Crystal record: Ti3W2Rh (I4/mmm)

This crystal was derived from Ti3Mo2Rh (P4/mmm) by replacing Mo by W, then rearranging the W and Rh atoms into a pattern of space group I4/mmm.

How was it computed?
The geometry is from r2SCAN (VASP, 450 eV cutoff) under symmetry constraints. Values from PBEsol (VASP) and the machine-learned potential PET-MAD-S 1.6 follow a separate relaxation.

Computing times, on virtual CPUs of a shared AMD EPYC server
Method | k-points | One run
r2SCAN (VASP) | 7×7×7 | not given
r2SCAN (GPAW) | 7×7×7 | 26 min on 8 CPUs
PBEsol (VASP) | 7×7×7 | not given
OFR2 (VASP) | 7×7×7 | not given
MS2 (VASP) | 7×7×7 | not given
PET-MAD-S 1.6 | n/a | under 1 s on 1 CPU
One run is the wall time to compute the 12-atom cell from scratch, at fixed geometry with those k-points, plus any analysis of its bands, orbitals and charges, which differs between methods.

The density of states is a broadened average over interpolated bands, and can be 20% or more from the value at the Fermi level itself.

Where are the atoms?
The crystal is tetragonal (I4/mmm). Its primitive cell in extended XYZ format, in Å:
12
Lattice="-3.1344 3.1344 0 -3.1344 -3.1344 0 0 -3.1344 9.418" pbc="T T T"
Ti -3.134 0 9.373
Ti -3.134 -3.134 9.373
Ti -3.134 -3.134 3.184
Ti -3.134 0 3.184
Ti -3.134 -3.134 6.279
Ti -3.134 0 6.279
W -1.567 -1.567 1.57
W -4.702 -1.567 1.57
W -1.567 -1.567 7.872
W -4.702 -1.567 4.685
Rh -4.702 -1.567 7.819
Rh -1.567 -1.567 4.739

What is known of its stability?
At 0 K, PET-MAD-S 1.6 finds no imaginary vibration in a supercell of 48 atoms. In r2SCAN another ordering, of space group P4/mmm, lies 22 meV/atom lower.

What does the calculation predict?
Method | Formation energy (eV/atom) | Volume per atom (Å³) | Bulk modulus (GPa) | Density of states within 0.4 eV of E_F (states/eV per atom)
r2SCAN | −0.261 | 15.42 | n/a | 0.89
PBEsol | −0.271 | 15.03 | n/a | 0.90
PET-MAD-S 1.6 | −0.268 | 15.49 | 180 | n/a

It has no band gap in r2SCAN, and the states at the Fermi level are mainly Ti d and W d.